Relaxed structures: WSSe

A uniaxial stress strained WSSe along [11-20]. Positive strain is tensile. The atoms and the rest of the lattice relaxed, so that the only stress is the imposed one.

WSSe (P3m1), -1.5% uniaxial strain along [11-20], relaxed in PBE+D3(BJ) (VASP):
{"group": "Cm", "cell": {"a": 5.584, "b": 3.168, "c": 24.974, "beta": 90.01}, "sites": [["S", "2a", 0.1652, 0.5, 0.9365], ["S", "2a", 0.1653, 0.5, 0.4448], ["S", "2a", 0.3346, 0, 0.5613], ["S", "2a", 0.3347, 0, 0.6863], ["Se", "2a", 0.1653, 0.5, 0.8052], ["Se", "2a", 0.1653, 0.5, 0.3136], ["Se", "2a", 0.3347, 0, 0.0549], ["Se", "2a", 0.3348, 0, 0.1926], ["W", "2a", 0.1669, 0.5, 0.1238], ["W", "2a", 0.167, 0.5, 0.6238], ["W", "2a", 0.3331, 0, 0.8745], ["W", "2a", 0.3331, 0, 0.3828]]}

WSSe (P3m1), -0.75% uniaxial strain along [11-20], relaxed in PBE+D3(BJ) (VASP):
{"group": "Cm", "cell": {"a": 5.576, "b": 3.192, "c": 24.948, "beta": 90.0}, "sites": [["S", "2a", 0.166, 0.5, 0.9364], ["S", "2a", 0.166, 0.5, 0.4447], ["S", "2a", 0.334, 0, 0.5614], ["S", "2a", 0.334, 0, 0.6862], ["Se", "2a", 0.166, 0.5, 0.8053], ["Se", "2a", 0.166, 0.5, 0.3136], ["Se", "2a", 0.334, 0, 0.055], ["Se", "2a", 0.3341, 0, 0.1925], ["W", "2a", 0.1668, 0.5, 0.1238], ["W", "2a", 0.1668, 0.5, 0.6238], ["W", "2a", 0.3332, 0, 0.8745], ["W", "2a", 0.3332, 0, 0.3828]]}

WSSe (P3m1), +0.75% uniaxial strain along [11-20], relaxed in PBE+D3(BJ) (VASP):
{"group": "Cm", "cell": {"a": 5.56, "b": 3.24, "c": 24.894, "beta": 90.0}, "sites": [["S", "2a", 0.1674, 0.5, 0.5615], ["S", "2a", 0.1674, 0.5, 0.6861], ["S", "2a", 0.3325, 0, 0.4445], ["S", "2a", 0.3325, 0, 0.9363], ["Se", "2a", 0.1675, 0.5, 0.0551], ["Se", "2a", 0.1675, 0.5, 0.1923], ["Se", "2a", 0.3326, 0, 0.3138], ["Se", "2a", 0.3326, 0, 0.8055], ["W", "2a", 0.1665, 0.5, 0.3828], ["W", "2a", 0.1665, 0.5, 0.8745], ["W", "2a", 0.3335, 0, 0.1238], ["W", "2a", 0.3336, 0, 0.6238]]}

WSSe (P3m1), +1.5% uniaxial strain along [11-20], relaxed in PBE+D3(BJ) (VASP):
{"group": "Cm", "cell": {"a": 5.552, "b": 3.264, "c": 24.866, "beta": 90.0}, "sites": [["S", "2a", 0.1682, 0.5, 0.5616], ["S", "2a", 0.1682, 0.5, 0.686], ["S", "2a", 0.3317, 0, 0.4444], ["S", "2a", 0.3318, 0, 0.9362], ["Se", "2a", 0.1682, 0.5, 0.0552], ["Se", "2a", 0.1683, 0.5, 0.1922], ["Se", "2a", 0.3318, 0, 0.3138], ["Se", "2a", 0.3318, 0, 0.8056], ["W", "2a", 0.1663, 0.5, 0.3828], ["W", "2a", 0.1663, 0.5, 0.8745], ["W", "2a", 0.3336, 0, 0.1238], ["W", "2a", 0.3338, 0, 0.6238]]}

WSSe (P3m1), +1.5% uniaxial strain along [11-20], other dimensions held, relaxed in PBE+D3(BJ) (VASP):
{"group": "Cm", "cell": {"a": 5.571, "b": 3.264, "c": 24.923, "beta": 90.0}, "sites": [["S", "2a", 0.1679, 0.5, 0.4382], ["S", "2a", 0.1679, 0.5, 0.3142], ["S", "2a", 0.332, 0, 0.5558], ["S", "2a", 0.3321, 0, 0.064], ["Se", "2a", 0.1679, 0.5, 0.9446], ["Se", "2a", 0.1679, 0.5, 0.808], ["Se", "2a", 0.3321, 0, 0.686], ["Se", "2a", 0.3322, 0, 0.1942], ["W", "2a", 0.1664, 0.5, 0.6173], ["W", "2a", 0.1664, 0.5, 0.1254], ["W", "2a", 0.3335, 0, 0.8762], ["W", "2a", 0.3337, 0, 0.3762]]}
